Magnetic moments of MnCu2As (I41/amd)

The starting structure is that of TiCu2P (I41/amd), with Ti replaced by Mn, and P replaced by As.

Method
VASP relaxed the atoms and the lattice in PBE, with PBE PAW potentials (Mn_pv, Cu, As), a 520 eV cutoff, Gaussian smearing of 0.1 eV and 7×7×7 k-points along the computed cell's own vectors. The spins are collinear and spin–orbit coupling is left out, so no moment has an orbital part. An atom's moment is the part within a sphere round it, so the atoms' moments needn't add up to the cell's. In a test, such moments on V to Ni lay typically 0.2 to 0.4 μB from measured ordered moments. In a test, a search of spin orders like the one below ended with antiparallel spins for three in four known antiferromagnets, and with parallel ones for seven in eight ferromagnets.

Computing times, on virtual CPUs of a shared Intel Xeon server
Method | k-points | Work | Runs | Total CPU time
PBE (VASP) | 7×7×7 | 1 cell of 16 atoms, relaxed | 11 | 7.9 h
A total includes any relaxation, mostly from another method's geometry, and further runs for band edges, spin states, other properties or references, whose cells and meshes can differ.

The PBE formation energy is against the pure elements, each relaxed by the same method, and has no fitted corrections. In a test on known compounds, such values lay typically 0.05 eV per atom from measured enthalpies, and over 0.18 in one case of ten. It doesn't show whether the crystal is stable against other compounds.

Structure
The crystal is tetragonal (I41/amd). Its 16-atom cell in JSON:
{"lattice_angstrom": [[0.0, -3.644, 0.0], [-3.644, 0.0, 0.0], [1.822, -1.822, -16.6421]], "species": ["Mn", "Mn", "Mn", "Mn", "Cu", "Cu", "Cu", "Cu", "Cu", "Cu", "Cu", "Cu", "As", "As", "As", "As"], "fractional": [[0.0291, 0.4709, 0.9418], [0.4709, 0.0291, 0.0582], [0.2791, 0.7209, 0.4418], [0.7209, 0.2791, 0.5582], [0.6536, 0.8464, 0.6929], [0.0964, 0.9036, 0.8071], [0.9036, 0.0964, 0.1929], [0.8464, 0.6536, 0.3071], [0.4023, 0.5977, 0.1954], [0.3477, 0.1523, 0.3046], [0.5977, 0.4023, 0.8046], [0.1523, 0.3477, 0.6954], [0.5439, 0.9561, 0.9121], [0.2061, 0.7939, 0.5879], [0.9561, 0.5439, 0.0879], [0.7939, 0.2061, 0.4121]]}

Spin moments in μB, in the same order of atoms:
PBE: 3.38 −3.38 3.38 −3.38 −0.01 0.01 −0.01 0.01 0.01 −0.01 −0.01 0.01 −0.01 0.01 0.01 −0.01

Results
Net spin moment of the 16-atom cell: PBE gives 0.00 μB
Formation energy: PBE gives −0.060 eV/atom
Volume: PBE gives 13.81 Å³ per atom

In PBE the state given has antiparallel spins that cancel, and no gap or one of under 0.1 eV. Its spins started with sizes of 4 μB on Mn. The crystal was first relaxed from a start with parallel spins, and two other patterns of signs were then tried at that geometry. The lower lay 107 meV per atom of Mn below the first state, so it was relaxed in its turn and is the one given. The first had parallel spins, with a net moment of 13.80 μB for this cell. An order that wasn't tried may lie lower. The relaxation kept the symmetry of the atoms and their starting spins. Any distortions of under 0.02 Å were then averaged out.